Relaxed structures: Ga2AlP2Sb

Hydrostatic pressure was applied to Ga2AlP2Sb. The atoms and the lattice relaxed at each pressure.

Ga2AlP2Sb (P3m1), relaxed in r2SCAN (VASP):
{"group": "P3m1", "cell": {"a": 4.019, "c": 9.864}, "sites": [["Al", "1a", 0, 0, 0.6675], ["Ga", "1b", "1/3", "2/3", 0.9786], ["Ga", "1c", "2/3", "1/3", 0.3526], ["P", "1a", 0, 0, 0.4271], ["P", "1b", "1/3", "2/3", 0.7394], ["Sb", "1c", "2/3", "1/3", 0.0848]]}

Ga2AlP2Sb (P3m1), relaxed in PBEsol+D3 (GPAW):
{"group": "P3m1", "cell": {"a": 4.002, "c": 9.817}, "sites": [["Al", "1a", 0, 0, 0.6675], ["Ga", "1b", "1/3", "2/3", 0.979], ["Ga", "1c", "2/3", "1/3", 0.3526], ["P", "1a", 0, 0, 0.4269], ["P", "1b", "1/3", "2/3", 0.738], ["Sb", "1c", "2/3", "1/3", 0.0858]]}

Ga2AlP2Sb (P3m1), at 1.5 GPa, relaxed in r2SCAN (VASP):
{"group": "P3m1", "cell": {"a": 3.992, "c": 9.802}, "sites": [["Al", "1a", 0, 0, 0.6675], ["Ga", "1b", "1/3", "2/3", 0.9783], ["Ga", "1c", "2/3", "1/3", 0.3529], ["P", "1a", 0, 0, 0.4269], ["P", "1b", "1/3", "2/3", 0.7391], ["Sb", "1c", "2/3", "1/3", 0.0853]]}

Ga2AlP2Sb (P3m1), at 1.5 GPa, relaxed in PBEsol (VASP):
{"group": "P3m1", "cell": {"a": 3.983, "c": 9.778}, "sites": [["Al", "1a", 0, 0, 0.6674], ["Ga", "1b", "1/3", "2/3", 0.978], ["Ga", "1c", "2/3", "1/3", 0.3535], ["P", "1a", 0, 0, 0.4262], ["P", "1b", "1/3", "2/3", 0.7389], ["Sb", "1c", "2/3", "1/3", 0.0859]]}

Ga2AlP2Sb (P3m1), at 1.5 GPa, relaxed in PBEsol+D3 (GPAW):
{"group": "P3m1", "cell": {"a": 3.976, "c": 9.756}, "sites": [["Al", "1a", 0, 0, 0.6676], ["Ga", "1b", "1/3", "2/3", 0.9787], ["Ga", "1c", "2/3", "1/3", 0.3528], ["P", "1a", 0, 0, 0.4269], ["P", "1b", "1/3", "2/3", 0.7377], ["Sb", "1c", "2/3", "1/3", 0.0862]]}

Ga2AlP2Sb (P3m1), at 3 GPa, relaxed in r2SCAN (VASP):
{"group": "P3m1", "cell": {"a": 3.968, "c": 9.748}, "sites": [["Al", "1a", 0, 0, 0.6676], ["Ga", "1b", "1/3", "2/3", 0.978], ["Ga", "1c", "2/3", "1/3", 0.3529], ["P", "1a", 0, 0, 0.4269], ["P", "1b", "1/3", "2/3", 0.7389], ["Sb", "1c", "2/3", "1/3", 0.0856]]}

Ga2AlP2Sb (P3m1), at 3 GPa, relaxed in PBEsol (VASP):
{"group": "P3m1", "cell": {"a": 3.958, "c": 9.718}, "sites": [["Al", "1a", 0, 0, 0.6675], ["Ga", "1b", "1/3", "2/3", 0.9777], ["Ga", "1c", "2/3", "1/3", 0.3538], ["P", "1a", 0, 0, 0.4261], ["P", "1b", "1/3", "2/3", 0.7386], ["Sb", "1c", "2/3", "1/3", 0.0864]]}

Ga2AlP2Sb (P3m1), at 3 GPa, relaxed in PBEsol+D3 (GPAW):
{"group": "P3m1", "cell": {"a": 3.952, "c": 9.699}, "sites": [["Al", "1a", 0, 0, 0.6678], ["Ga", "1b", "1/3", "2/3", 0.9786], ["Ga", "1c", "2/3", "1/3", 0.3529], ["P", "1a", 0, 0, 0.4269], ["P", "1b", "1/3", "2/3", 0.7374], ["Sb", "1c", "2/3", "1/3", 0.0865]]}

Ga2AlP2Sb (P3m1), at 6 GPa, relaxed in r2SCAN (VASP):
{"group": "P3m1", "cell": {"a": 3.925, "c": 9.646}, "sites": [["Al", "1a", 0, 0, 0.6677], ["Ga", "1b", "1/3", "2/3", 0.9775], ["Ga", "1c", "2/3", "1/3", 0.3534], ["P", "1a", 0, 0, 0.4266], ["P", "1b", "1/3", "2/3", 0.7384], ["Sb", "1c", "2/3", "1/3", 0.0864]]}

Ga2AlP2Sb (P3m1), at 6 GPa, relaxed in PBEsol (VASP):
{"group": "P3m1", "cell": {"a": 3.914, "c": 9.612}, "sites": [["Al", "1a", 0, 0, 0.6675], ["Ga", "1b", "1/3", "2/3", 0.9772], ["Ga", "1c", "2/3", "1/3", 0.3543], ["P", "1a", 0, 0, 0.4258], ["P", "1b", "1/3", "2/3", 0.738], ["Sb", "1c", "2/3", "1/3", 0.0872]]}

Ga2AlP2Sb (P3m1), at 6 GPa, relaxed in PBEsol+D3 (GPAW):
{"group": "P3m1", "cell": {"a": 3.909, "c": 9.599}, "sites": [["Al", "1a", 0, 0, 0.668], ["Ga", "1b", "1/3", "2/3", 0.9781], ["Ga", "1c", "2/3", "1/3", 0.3532], ["P", "1a", 0, 0, 0.4269], ["P", "1b", "1/3", "2/3", 0.7368], ["Sb", "1c", "2/3", "1/3", 0.0871]]}
